Cs2RbWBr6 (Fm-3m)

This crystal was modelled from Cs2NaWF6 (Fm-3m) by replacing Na by Rb, then replacing F by Br.

How was it computed?
r2SCAN: meta-GGA DFT, gave the structure
PBEsol: plane-wave DFT, relaxed for itself
PET-MAD-S 1.6: machine-learned potential, relaxed for itself

Computing times, on virtual CPUs of a shared Intel Xeon server
Method | k-points | One run
r2SCAN | 5×5×5 | 1.7 min on 1 CPU
PBEsol | 5×5×5 | 62 s on 1 CPU
r2SCAN+D3(BJ) | 5×5×5 | 83 s on 1 CPU
PET-MAD-S 1.6 | n/a | 1.7 s on 1 CPU
One run is the wall time to compute the 10-atom cell from scratch, at fixed geometry with those k-points, plus any analysis of its bands, orbitals and charges, which differs between methods.

A machine-learned potential finds that this structure, once disturbed, distorts and gains at least 8 meV per atom. The formation energy's elemental references include the Br2 molecule. The density of states is a broadened average over interpolated bands, and can be 20% or more from the value at the Fermi level itself.

What does the calculation predict?
Formation energy (eV/atom): r2SCAN gives −1.369, PBEsol gives −1.215, PET-MAD-S 1.6 gives −1.391
Volume per atom (Å³): r2SCAN gives 38.20, PBEsol gives 36.69, PET-MAD-S 1.6 gives 38.19
Bulk modulus (GPa): PET-MAD-S 1.6 gives 17
Density of states at E_F (states/eV per atom): r2SCAN gives 1.41, PBEsol gives 1.31

It has no band gap in r2SCAN, and the states at the Fermi level are mainly W d. The hybrid HSE06 in a DFT program has no result, as its electronic state failed the program's own checks. The hybrid HSE03 in a DFT program has no result, as its electronic state failed the program's own checks.

What is known of its stability?
At 0 K, r2SCAN finds a vibration that is very soft or unstable.

Where are the atoms?
The crystal is cubic (Fm-3m). Its primitive cell in POSCAR format:
Cs2RbWBr6
1.0
0 5.7589 5.7589
5.7589 0 5.7589
5.7589 5.7589 0
Br Rb Cs W
6 1 2 1
Direct
0.7223 0.2777 0.2777
0.2777 0.7223 0.7223
0.2777 0.7223 0.2777
0.7223 0.2777 0.7223
0.2777 0.2777 0.7223
0.7223 0.7223 0.2777
0 0 0
0.25 0.25 0.25
0.75 0.75 0.75
0.5 0.5 0.5